Relaxed structures: LiCuO2

In LiCuO2 at 10 GPa, every Cu atom was replaced by Ni or Ag. Each began in the structure of LiCuO2, and the atoms and the lattice relaxed at 10 GPa within its symmetry.

LiNiO2 (R-3m), at 10 GPa, spin-polarized, relaxed in PBEsol (VASP):
{"group": "R-3m", "cell": {"a": 2.811, "c": 13.565}, "sites": [["Li", "3b", 0, 0, 0.5], ["Ni", "3a", 0, 0, 0], ["O", "6c", 0, 0, 0.2571]]}

LiAgO2 (C2/m), at 10 GPa, relaxed in PBEsol (VASP):
{"group": "C2/m", "cell": {"a": 5.471, "b": 2.889, "c": 5.497, "beta": 117.39}, "sites": [["Ag", "2a", 0, 0, 0], ["Li", "2c", 0, 0, 0.5], ["O", "4i", 0.0952, 0.5, 0.278]]}
